Relaxed structures: GeSiO4

In GeSiO4, every Si atom was replaced by Ti or Sn. Each began in the structure of GeSiO4, and the atoms and the lattice relaxed within its symmetry.

GeTiO4 (Cmmm), held on the lattice of GeSiO4, relaxed in PBEsol (VASP):
{"group": "Cmmm", "cell": {"a": 6.062, "b": 6.129, "c": 2.785}, "sites": [["Ge", "2c", 0, 0.5, 0.5], ["O", "4g", 0.1938, 0.5, 0], ["O", "4j", 0, 0.2037, 0.5], ["Ti", "2a", 0, 0, 0]]}
